Relaxed structures: Sb3AsSe3

A uniaxial stress strained Sb3AsSe3 along [1-100]. Positive strain is tensile. The atoms and the rest of the lattice relaxed, so that the only stress is the imposed one.

Sb3AsSe3 (R3m), relaxed in PBE+D3(BJ) (GPAW):
{"group": "R3m", "cell": {"a": 10.293, "c": 6.548}, "sites": [["As", "3a", 0, 0, 0.2877], ["Sb", "9b", 0.0943, 0.1886, 0.743], ["Se", "9b", 0.0888, 0.5444, 0.7981]]}

Sb3AsSe3 (R3m), relaxed in LDA (VASP):
{"group": "R3m", "cell": {"a": 10.209, "c": 6.467}, "sites": [["As", "3a", 0, 0, 0.2895], ["Sb", "9b", 0.0947, 0.1893, 0.7412], ["Se", "9b", 0.0883, 0.5441, 0.7993]]}

Sb3AsSe3 (R3m), relaxed in r2SCAN+rVV10 (VASP):
{"group": "R3m", "cell": {"a": 10.645, "c": 6.692}, "sites": [["As", "3a", 0, 0, 0.2792], ["Sb", "9b", 0.0908, 0.1815, 0.7497], ["Se", "9b", 0.0995, 0.5497, 0.7943]]}

Sb3AsSe3 (R3m), -2.4% uniaxial strain along [1-100], relaxed in PBE+D3(BJ) (GPAW):
{"group": "Cm", "cell": {"a": 7.302, "b": 10.318, "c": 6.196, "beta": 122.16}, "sites": [["As", "2a", 0.2127, 0.5, 0.7131], ["Sb", "2a", 0.1618, 0, 0.4501], ["Sb", "4b", 0.3026, 0.1413, 0.1578], ["Se", "2a", 0.248, 0.5, 0.1217], ["Se", "4b", 0.4307, 0.3168, 0.7442]]}

Sb3AsSe3 (R3m), -2.4% uniaxial strain along [1-100], relaxed in LDA (VASP):
{"group": "Cm", "cell": {"a": 7.236, "b": 10.237, "c": 6.136, "beta": 122.26}, "sites": [["As", "2a", 0.2112, 0.5, 0.7114], ["Sb", "2a", 0.1629, 0, 0.453], ["Sb", "4b", 0.3041, 0.1418, 0.1588], ["Se", "2a", 0.2469, 0.5, 0.1218], ["Se", "4b", 0.4299, 0.3166, 0.7427]]}

Sb3AsSe3 (R3m), -2.4% uniaxial strain along [1-100], relaxed in r2SCAN+rVV10 (VASP):
{"group": "Cm", "cell": {"a": 7.521, "b": 10.691, "c": 6.39, "beta": 122.78}, "sites": [["As", "2a", 0.2215, 0.5, 0.7222], ["Sb", "2a", 0.1593, 0, 0.437], ["Sb", "4b", 0.2943, 0.1357, 0.1545], ["Se", "2a", 0.2572, 0.5, 0.1155], ["Se", "4b", 0.4312, 0.3252, 0.7526]]}

Sb3AsSe3 (R3m), -1.2% uniaxial strain along [1-100], relaxed in PBE+D3(BJ) (GPAW):
{"group": "Cm", "cell": {"a": 7.341, "b": 10.304, "c": 6.264, "beta": 122.9}, "sites": [["As", "2a", 0.2125, 0.5, 0.7125], ["Sb", "2a", 0.1623, 0, 0.448], ["Sb", "4b", 0.3034, 0.1414, 0.1605], ["Se", "2a", 0.2471, 0.5, 0.1172], ["Se", "4b", 0.4302, 0.3167, 0.7451]]}

Sb3AsSe3 (R3m), -1.2% uniaxial strain along [1-100], relaxed in LDA (VASP):
{"group": "Cm", "cell": {"a": 7.27, "b": 10.225, "c": 6.204, "beta": 123.02}, "sites": [["As", "2a", 0.2108, 0.5, 0.7108], ["Sb", "2a", 0.1636, 0, 0.4507], ["Sb", "4b", 0.3051, 0.1419, 0.1616], ["Se", "2a", 0.2459, 0.5, 0.1171], ["Se", "4b", 0.4292, 0.3164, 0.7436]]}

Sb3AsSe3 (R3m), -1.2% uniaxial strain along [1-100], relaxed in r2SCAN+rVV10 (VASP):
{"group": "Cm", "cell": {"a": 7.558, "b": 10.667, "c": 6.464, "beta": 123.46}, "sites": [["As", "2a", 0.2211, 0.5, 0.7214], ["Sb", "2a", 0.1595, 0, 0.4345], ["Sb", "4b", 0.295, 0.1359, 0.1572], ["Se", "2a", 0.2563, 0.5, 0.1108], ["Se", "4b", 0.431, 0.3249, 0.754]]}

Sb3AsSe3 (R3m), +1.2% uniaxial strain along [1-100], relaxed in PBE+D3(BJ) (GPAW):
{"group": "Cm", "cell": {"a": 7.41, "b": 10.278, "c": 6.409, "beta": 124.2}, "sites": [["As", "2a", 0.2121, 0.5, 0.712], ["Sb", "2a", 0.1628, 0, 0.4426], ["Sb", "4b", 0.3049, 0.1416, 0.1652], ["Se", "2a", 0.2453, 0.5, 0.1083], ["Se", "4b", 0.4295, 0.3164, 0.7478]]}

Sb3AsSe3 (R3m), +1.2% uniaxial strain along [1-100], relaxed in LDA (VASP):
{"group": "Cm", "cell": {"a": 7.332, "b": 10.19, "c": 6.35, "beta": 124.36}, "sites": [["As", "2a", 0.2102, 0.5, 0.7102], ["Sb", "2a", 0.1642, 0, 0.4452], ["Sb", "4b", 0.3071, 0.1422, 0.1666], ["Se", "2a", 0.2435, 0.5, 0.1076], ["Se", "4b", 0.4284, 0.3159, 0.7464]]}

Sb3AsSe3 (R3m), +1.2% uniaxial strain along [1-100], relaxed in r2SCAN+rVV10 (VASP):
{"group": "Cm", "cell": {"a": 7.627, "b": 10.618, "c": 6.619, "beta": 124.68}, "sites": [["As", "2a", 0.2206, 0.5, 0.7203], ["Sb", "2a", 0.1593, 0, 0.4288], ["Sb", "4b", 0.2966, 0.1364, 0.1622], ["Se", "2a", 0.2541, 0.5, 0.1011], ["Se", "4b", 0.431, 0.3242, 0.7572]]}

Sb3AsSe3 (R3m), +2.4% uniaxial strain along [1-100], relaxed in PBE+D3(BJ) (GPAW):
{"group": "Cm", "cell": {"a": 7.439, "b": 10.263, "c": 6.487, "beta": 124.78}, "sites": [["As", "2a", 0.2119, 0.5, 0.7117], ["Sb", "2a", 0.1624, 0, 0.4392], ["Sb", "4b", 0.3058, 0.1417, 0.1677], ["Se", "2a", 0.2437, 0.5, 0.1032], ["Se", "4b", 0.4296, 0.3163, 0.7497]]}

Sb3AsSe3 (R3m), +2.4% uniaxial strain along [1-100], relaxed in LDA (VASP):
{"group": "Cm", "cell": {"a": 7.359, "b": 10.17, "c": 6.426, "beta": 124.92}, "sites": [["As", "2a", 0.4998, 0.5, 0.7097], ["Sb", "2a", 0.2779, 0, 0.4417], ["Sb", "4b", 0.3612, 0.3576, 0.1693], ["Se", "2a", 0.3603, 0, 0.1022], ["Se", "4b", 0.3198, 0.3156, 0.7484]]}

Sb3AsSe3 (R3m), +2.4% uniaxial strain along [1-100], relaxed in r2SCAN+rVV10 (VASP):
{"group": "Cm", "cell": {"a": 7.659, "b": 10.592, "c": 6.662, "beta": 124.73}, "sites": [["As", "2a", 0.4995, 0.5, 0.7199], ["Sb", "2a", 0.2666, 0, 0.4253], ["Sb", "4b", 0.3672, 0.3632, 0.1645], ["Se", "2a", 0.3432, 0, 0.096], ["Se", "4b", 0.3282, 0.3238, 0.7594]]}

Sb3AsSe3 (R3m), +2.4% uniaxial strain along [1-100], other dimensions held, relaxed in PBE+D3(BJ) (GPAW):
{"group": "Cm", "cell": {"a": 7.493, "b": 10.301, "c": 6.469, "beta": 124.65}, "sites": [["As", "2a", 0.2131, 0.5, 0.7127], ["Sb", "2a", 0.1636, 0, 0.4403], ["Sb", "4b", 0.3034, 0.1412, 0.1651], ["Se", "2a", 0.2481, 0.5, 0.1071], ["Se", "4b", 0.4287, 0.3169, 0.7494]]}

Sb3AsSe3 (R3m), +2.4% uniaxial strain along [1-100], other dimensions held, relaxed in LDA (VASP):
{"group": "Cm", "cell": {"a": 7.417, "b": 10.208, "c": 6.408, "beta": 124.8}, "sites": [["As", "2a", 0.211, 0.5, 0.7109], ["Sb", "2a", 0.1653, 0, 0.4428], ["Sb", "4b", 0.3053, 0.1419, 0.1664], ["Se", "2a", 0.2469, 0.5, 0.1068], ["Se", "4b", 0.4276, 0.3164, 0.7479]]}

Sb3AsSe3 (R3m), +2.4% uniaxial strain along [1-100], other dimensions held, relaxed in r2SCAN+rVV10 (VASP):
{"group": "Cm", "cell": {"a": 7.715, "b": 10.648, "c": 6.678, "beta": 125.16}, "sites": [["As", "2a", 0.2214, 0.5, 0.7207], ["Sb", "2a", 0.1604, 0, 0.4271], ["Sb", "4b", 0.2949, 0.1361, 0.1622], ["Se", "2a", 0.2571, 0.5, 0.1], ["Se", "4b", 0.4301, 0.3247, 0.7583]]}
